Relaxed structures: Ti5Al2C3

In Ti5Al2C3, one Ti atom in 20 (site 3 of 3) was replaced by Na, Sn or Sb. All runs used one cell of 40 atoms, in which the atoms and the lattice relaxed.

Ti5Al2C3 (R-3m), relaxed in SOGGA (VASP):
{"group": "R-3m", "cell": {"a": 3.038, "c": 48.181}, "sites": [["Al", "6c", 0, 0, 0.0961], ["C", "3b", 0, 0, 0.5], ["C", "6c", 0, 0, 0.3598], ["Ti", "3a", 0, 0, 0], ["Ti", "6c", 0, 0, 0.1902], ["Ti", "6c", 0, 0, 0.2846]]}

Na substituting for Ti (site 3 of 3) in Ti5Al2C3 (R-3m), 1 in 20, relaxed in r2SCAN (our DFT code):
{"group": "R3m", "cell": {"a": 6.141, "c": 49.064}, "sites": [["Al", "3a", 0, 0, 0.0962], ["Al", "3a", 0, 0, 0.9039], ["Al", "9b", 0.0001, 0.5001, 0.0961], ["Al", "9b", 0.1764, 0.3528, 0.2353], ["C", "3a", 0, 0, 0.3602], ["C", "3a", 0, 0, 0.499], ["C", "3a", 0, 0, 0.6405], ["C", "9b", 0.0011, 0.5005, 0.361], ["C", "9b", 0.0146, 0.5073, 0.6421], ["C", "9b", 0.1669, 0.3338, 0.8326], ["Na", "3a", 0, 0, 0.2796], ["Ti", "3a", 0, 0, 0.0013], ["Ti", "3a", 0, 0, 0.1894], ["Ti", "3a", 0, 0, 0.7158], ["Ti", "3a", 0, 0, 0.8093], ["Ti", "9b", 0.0001, 0.5, 0.1891], ["Ti", "9b", 0.0003, 0.5001, 0.8092], ["Ti", "9b", 0.0051, 0.5025, 0.0004], ["Ti", "9b", 0.167, 0.3341, 0.0495], ["Ti", "9b", 0.1696, 0.3393, 0.6196]]}

Na substituting for Ti (site 3 of 3) in Ti5Al2C3 (R-3m), 1 in 20, relaxed in PBEsol (our DFT code):
{"group": "R3m", "cell": {"a": 6.102, "c": 48.755}, "sites": [["Al", "3a", 0, 0, 0.0959], ["Al", "3a", 0, 0, 0.9039], ["Al", "9b", 0.019, 0.5095, 0.0982], ["Al", "9b", 0.1667, 0.3334, 0.2373], ["C", "3a", 0, 0, 0.3592], ["C", "3a", 0, 0, 0.501], ["C", "3a", 0, 0, 0.6398], ["C", "9b", 0.0005, 0.5002, 0.5008], ["C", "9b", 0.1671, 0.3342, 0.9724], ["C", "9b", 0.1735, 0.347, 0.6912], ["Na", "3a", 0, 0, 0.7206], ["Ti", "3a", 0, 0, 0.1907], ["Ti", "3a", 0, 0, 0.2842], ["Ti", "3a", 0, 0, 0.8106], ["Ti", "3a", 0, 0, 0.9985], ["Ti", "9b", 0.0003, 0.5001, 0.8109], ["Ti", "9b", 0.0011, 0.5006, 0.2839], ["Ti", "9b", 0.0059, 0.5029, 0.7136], ["Ti", "9b", 0.1668, 0.3335, 0.5241], ["Ti", "9b", 0.1689, 0.3378, 0.3328]]}

Na substituting for Ti (site 3 of 3) in Ti5Al2C3 (R-3m), 1 in 20, relaxed in SOGGA (VASP):
{"group": "R3m", "cell": {"a": 6.087, "c": 48.718}, "sites": [["Al", "3a", 0, 0, 0.0959], ["Al", "3a", 0, 0, 0.9039], ["Al", "9b", 0.018, 0.509, 0.0982], ["Al", "9b", 0.1667, 0.3334, 0.2373], ["C", "3a", 0, 0, 0.3591], ["C", "3a", 0, 0, 0.501], ["C", "3a", 0, 0, 0.6398], ["C", "9b", 0.0004, 0.5002, 0.5008], ["C", "9b", 0.1671, 0.3342, 0.9725], ["C", "9b", 0.1733, 0.3466, 0.6912], ["Na", "3a", 0, 0, 0.7206], ["Ti", "3a", 0, 0, 0.1907], ["Ti", "3a", 0, 0, 0.2842], ["Ti", "3a", 0, 0, 0.8106], ["Ti", "3a", 0, 0, 0.9985], ["Ti", "9b", 0.0004, 0.5002, 0.8109], ["Ti", "9b", 0.0011, 0.5006, 0.2839], ["Ti", "9b", 0.0058, 0.5029, 0.7136], ["Ti", "9b", 0.1667, 0.3335, 0.5241], ["Ti", "9b", 0.1688, 0.3376, 0.3328]]}

Na substituting for Ti (site 3 of 3) in Ti5Al2C3 (R-3m), 1 in 20, relaxed in HSE06 (our DFT code):
{"group": "R3m", "cell": {"a": 6.115, "c": 48.901}, "sites": [["Al", "3a", 0, 0, 0.0961], ["Al", "3a", 0, 0, 0.9038], ["Al", "9b", 0.0174, 0.5087, 0.0979], ["Al", "9b", 0.1668, 0.3337, 0.2372], ["C", "3a", 0, 0, 0.3595], ["C", "3a", 0, 0, 0.501], ["C", "3a", 0, 0, 0.6397], ["C", "9b", 0.0004, 0.5002, 0.5008], ["C", "9b", 0.1673, 0.3346, 0.9723], ["C", "9b", 0.1742, 0.3483, 0.6912], ["Na", "3a", 0, 0, 0.7204], ["Ti", "3a", 0, 0, 0.1906], ["Ti", "3a", 0, 0, 0.2844], ["Ti", "3a", 0, 0, 0.8108], ["Ti", "3a", 0, 0, 0.9988], ["Ti", "9b", 0.0005, 0.5002, 0.2841], ["Ti", "9b", 0.0061, 0.5031, 0.7136], ["Ti", "9b", 0.1667, 0.3335, 0.1443], ["Ti", "9b", 0.1668, 0.3336, 0.524], ["Ti", "9b", 0.1693, 0.3386, 0.3329]]}

Sn substituting for Ti (site 3 of 3) in Ti5Al2C3 (R-3m), 1 in 20, relaxed in r2SCAN (our DFT code):
{"group": "R3m", "cell": {"a": 6.142, "c": 48.707}, "sites": [["Al", "3a", 0, 0, 0.0961], ["Al", "3a", 0, 0, 0.9038], ["Al", "9b", 0.0227, 0.5113, 0.0979], ["Al", "9b", 0.1667, 0.3335, 0.2371], ["C", "3a", 0, 0, 0.3595], ["C", "3a", 0, 0, 0.5004], ["C", "3a", 0, 0, 0.6399], ["C", "9b", 0.0002, 0.5001, 0.5003], ["C", "9b", 0.1668, 0.3336, 0.9726], ["C", "9b", 0.1713, 0.3427, 0.692], ["Sn", "3a", 0, 0, 0.721], ["Ti", "3a", 0, 0, 0.1904], ["Ti", "3a", 0, 0, 0.284], ["Ti", "3a", 0, 0, 0.8102], ["Ti", "3a", 0, 0, 0.9991], ["Ti", "9b", 0.0001, 0.5, 0.1904], ["Ti", "9b", 0.0011, 0.5006, 0.8101], ["Ti", "9b", 0.0018, 0.5009, 0.284], ["Ti", "9b", 0.0019, 0.5009, 0.7146], ["Ti", "9b", 0.1675, 0.3351, 0.3328]]}

Sn substituting for Ti (site 3 of 3) in Ti5Al2C3 (R-3m), 1 in 20, relaxed in PBEsol (our DFT code):
{"group": "R3m", "cell": {"a": 6.105, "c": 48.427}, "sites": [["Al", "3a", 0, 0, 0.096], ["Al", "3a", 0, 0, 0.9039], ["Al", "9b", 0.0218, 0.5109, 0.098], ["Al", "9b", 0.1667, 0.3334, 0.2372], ["C", "3a", 0, 0, 0.3593], ["C", "3a", 0, 0, 0.5004], ["C", "3a", 0, 0, 0.6399], ["C", "9b", 0.0001, 0.5, 0.5003], ["C", "9b", 0.1669, 0.3337, 0.9727], ["C", "9b", 0.1715, 0.3429, 0.6918], ["Sn", "3a", 0, 0, 0.7208], ["Ti", "3a", 0, 0, 0.1904], ["Ti", "3a", 0, 0, 0.2841], ["Ti", "3a", 0, 0, 0.8103], ["Ti", "3a", 0, 0, 0.999], ["Ti", "9b", 0.0001, 0.5001, 0.1904], ["Ti", "9b", 0.0014, 0.5007, 0.8102], ["Ti", "9b", 0.0019, 0.501, 0.284], ["Ti", "9b", 0.002, 0.501, 0.7145], ["Ti", "9b", 0.1674, 0.3349, 0.3327]]}

Sn substituting for Ti (site 3 of 3) in Ti5Al2C3 (R-3m), 1 in 20, relaxed in SOGGA (VASP):
{"group": "R3m", "cell": {"a": 6.09, "c": 48.385}, "sites": [["Al", "3a", 0, 0, 0.0961], ["Al", "3a", 0, 0, 0.904], ["Al", "9b", 0, 0.5, 0.0962], ["Al", "9b", 0.1769, 0.3537, 0.2354], ["C", "3a", 0, 0, 0.36], ["C", "3a", 0, 0, 0.4996], ["C", "3a", 0, 0, 0.6407], ["C", "9b", 0.0004, 0.5002, 0.3605], ["C", "9b", 0.0096, 0.5048, 0.6415], ["C", "9b", 0.1667, 0.3334, 0.833], ["Sn", "3a", 0, 0, 0.2794], ["Ti", "3a", 0, 0, 0.0009], ["Ti", "3a", 0, 0, 0.1897], ["Ti", "3a", 0, 0, 0.7159], ["Ti", "3a", 0, 0, 0.8095], ["Ti", "9b", 0.0014, 0.5007, 0.0006], ["Ti", "9b", 0.1667, 0.3335, 0.1429], ["Ti", "9b", 0.1674, 0.3347, 0.5231], ["Ti", "9b", 0.1676, 0.3352, 0.6188], ["Ti", "9b", 0.1676, 0.3352, 0.0493]]}

Sn substituting for Ti (site 3 of 3) in Ti5Al2C3 (R-3m), 1 in 20, relaxed in HSE06 (our DFT code):
{"group": "R3m", "cell": {"a": 6.118, "c": 48.487}, "sites": [["Al", "3a", 0, 0, 0.0961], ["Al", "3a", 0, 0, 0.904], ["Al", "9b", 0.0005, 0.5003, 0.0963], ["Al", "9b", 0.1776, 0.3551, 0.2354], ["C", "3a", 0, 0, 0.3601], ["C", "3a", 0, 0, 0.4996], ["C", "3a", 0, 0, 0.6405], ["C", "9b", 0.0001, 0.5001, 0.3607], ["C", "9b", 0.0099, 0.505, 0.6414], ["C", "9b", 0.1668, 0.3335, 0.833], ["Sn", "3a", 0, 0, 0.2793], ["Ti", "3a", 0, 0, 0.0009], ["Ti", "3a", 0, 0, 0.1896], ["Ti", "3a", 0, 0, 0.7158], ["Ti", "3a", 0, 0, 0.8097], ["Ti", "9b", 0.0017, 0.5009, 0.0005], ["Ti", "9b", 0.1667, 0.3335, 0.143], ["Ti", "9b", 0.1673, 0.3345, 0.5232], ["Ti", "9b", 0.1676, 0.3352, 0.6188], ["Ti", "9b", 0.1679, 0.3358, 0.0492]]}

Sb substituting for Ti (site 3 of 3) in Ti5Al2C3 (R-3m), 1 in 20, relaxed in r2SCAN (our DFT code):
{"group": "R3m", "cell": {"a": 6.141, "c": 48.664}, "sites": [["Al", "3a", 0, 0, 0.0958], ["Al", "3a", 0, 0, 0.9038], ["Al", "9b", 0.024, 0.512, 0.098], ["Al", "9b", 0.1669, 0.3337, 0.2371], ["C", "3a", 0, 0, 0.3596], ["C", "3a", 0, 0, 0.5003], ["C", "3a", 0, 0, 0.6398], ["C", "9b", 0.0002, 0.5001, 0.5002], ["C", "9b", 0.1667, 0.3334, 0.9727], ["C", "9b", 0.1698, 0.3397, 0.6922], ["Sb", "3a", 0, 0, 0.7214], ["Ti", "3a", 0, 0, 0.1904], ["Ti", "3a", 0, 0, 0.284], ["Ti", "3a", 0, 0, 0.81], ["Ti", "3a", 0, 0, 0.9992], ["Ti", "9b", 0.0001, 0.5, 0.1904], ["Ti", "9b", 0.0011, 0.5006, 0.7147], ["Ti", "9b", 0.0016, 0.5008, 0.284], ["Ti", "9b", 0.0018, 0.5009, 0.81], ["Ti", "9b", 0.1672, 0.3345, 0.3327]]}

Sb substituting for Ti (site 3 of 3) in Ti5Al2C3 (R-3m), 1 in 20, relaxed in PBEsol (our DFT code):
{"group": "R3m", "cell": {"a": 6.104, "c": 48.388}, "sites": [["Al", "3a", 0, 0, 0.0958], ["Al", "3a", 0, 0, 0.9039], ["Al", "9b", 0.0226, 0.5113, 0.0981], ["Al", "9b", 0.1668, 0.3336, 0.2371], ["C", "3a", 0, 0, 0.3593], ["C", "3a", 0, 0, 0.5003], ["C", "3a", 0, 0, 0.6399], ["C", "9b", 0.0001, 0.5001, 0.5003], ["C", "9b", 0.1668, 0.3335, 0.9728], ["C", "9b", 0.1701, 0.3401, 0.692], ["Sb", "3a", 0, 0, 0.7211], ["Ti", "3a", 0, 0, 0.1904], ["Ti", "3a", 0, 0, 0.2841], ["Ti", "3a", 0, 0, 0.8101], ["Ti", "3a", 0, 0, 0.9991], ["Ti", "9b", 0.0002, 0.5001, 0.1904], ["Ti", "9b", 0.0012, 0.5006, 0.7146], ["Ti", "9b", 0.0017, 0.5009, 0.2841], ["Ti", "9b", 0.002, 0.501, 0.8101], ["Ti", "9b", 0.1671, 0.3342, 0.3327]]}

Sb substituting for Ti (site 3 of 3) in Ti5Al2C3 (R-3m), 1 in 20, relaxed in SOGGA (VASP):
{"group": "R3m", "cell": {"a": 6.088, "c": 48.347}, "sites": [["Al", "3a", 0, 0, 0.0961], ["Al", "3a", 0, 0, 0.9043], ["Al", "9b", 0.0003, 0.5001, 0.0962], ["Al", "9b", 0.1772, 0.3544, 0.2353], ["C", "3a", 0, 0, 0.36], ["C", "3a", 0, 0, 0.4997], ["C", "3a", 0, 0, 0.6407], ["C", "9b", 0.0002, 0.5001, 0.3605], ["C", "9b", 0.0069, 0.5035, 0.6414], ["C", "9b", 0.1667, 0.3335, 0.8331], ["Sb", "3a", 0, 0, 0.2792], ["Ti", "3a", 0, 0, 0.0009], ["Ti", "3a", 0, 0, 0.1899], ["Ti", "3a", 0, 0, 0.7159], ["Ti", "3a", 0, 0, 0.8096], ["Ti", "9b", 0.0008, 0.5004, 0.0007], ["Ti", "9b", 0.1668, 0.3335, 0.143], ["Ti", "9b", 0.1672, 0.3345, 0.6187], ["Ti", "9b", 0.1675, 0.335, 0.0493], ["Ti", "9b", 0.1676, 0.3352, 0.5233]]}

Sb substituting for Ti (site 3 of 3) in Ti5Al2C3 (R-3m), 1 in 20, relaxed in HSE06 (our DFT code):
{"group": "R3m", "cell": {"a": 6.115, "c": 48.414}, "sites": [["Al", "3a", 0, 0, 0.0956], ["Al", "3a", 0, 0, 0.9039], ["Al", "9b", 0.0231, 0.5115, 0.0979], ["Al", "9b", 0.1672, 0.3344, 0.2371], ["C", "3a", 0, 0, 0.3596], ["C", "3a", 0, 0, 0.5002], ["C", "3a", 0, 0, 0.6399], ["C", "9b", 0, 0.5, 0.6394], ["C", "9b", 0.0002, 0.5001, 0.5002], ["C", "9b", 0.17, 0.34, 0.6922], ["Sb", "3a", 0, 0, 0.7211], ["Ti", "3a", 0, 0, 0.1903], ["Ti", "3a", 0, 0, 0.2842], ["Ti", "3a", 0, 0, 0.8102], ["Ti", "3a", 0, 0, 0.9992], ["Ti", "9b", 0.0002, 0.5001, 0.1903], ["Ti", "9b", 0.001, 0.5005, 0.7147], ["Ti", "9b", 0.0021, 0.501, 0.81], ["Ti", "9b", 0.0023, 0.5012, 0.2841], ["Ti", "9b", 0.1673, 0.3345, 0.3328]]}
